Trigonal Mo2Ti2S7Se from first principles

This crystal was derived from Mo2V2S7Se (P3m1; itself made from MoS2 by substitution) by replacing V by Ti.

GPAW relaxed the cell in PBE+D3(BJ), with GPAW's PBE PAW data sets, plane waves to 550 eV, Gaussian smearing of 0.1 eV, D3(BJ) dispersion. That geometry also served for r2SCAN+rVV10 (VASP).

Computing times, on virtual CPUs of a shared server
Method | k-points | One run
PBE+D3(BJ) (GPAW) | 11×11×1 | 93 s on 8 CPUs
r2SCAN+rVV10 (VASP) | 11×11×1 | not given
One run is the wall time to compute the 12-atom cell from scratch, at fixed geometry with those k-points, plus any analysis of its bands, orbitals and charges, which differs between methods.

The density of states is a broadened average over interpolated bands, and can be 20% or more from the value at the Fermi level itself. The formation energy's elemental references include the S8 molecule.

Property | PBE+D3(BJ) | r2SCAN+rVV10
Formation energy (eV/atom) | −1.091 | n/a
Volume per atom (Å³) | 18.06 | n/a
Density of states within 0.4 eV of E_F (states/eV per atom) | 0.26 | 0.19

It has no band gap in PBE+D3(BJ).

data_Mo2Ti2S7Se
_symmetry_space_group_name_H-M 'P3m1'
_symmetry_Int_Tables_number 156
_cell_length_a 3.233
_cell_length_b 3.233
_cell_length_c 23.953
_cell_angle_alpha 90
_cell_angle_beta 90
_cell_angle_gamma 120
loop_
_atom_site_label
_atom_site_fract_x
_atom_site_fract_y
_atom_site_fract_z
S1 0.6667 0.3333 0.3089
S2 0.3333 0.6667 0.1895
S3 0.6667 0.3333 0.4372
S4 0.3333 0.6667 0.0623
S5 0.6667 0.3333 0.8146
S6 0.6667 0.3333 0.9429
S7 0.3333 0.6667 0.5573
Ti1 0.6667 0.3333 0.1259
Ti2 0.6667 0.3333 0.6187
Se1 0.3333 0.6667 0.6909
Mo1 0.3333 0.6667 0.373
Mo2 0.3333 0.6667 0.8788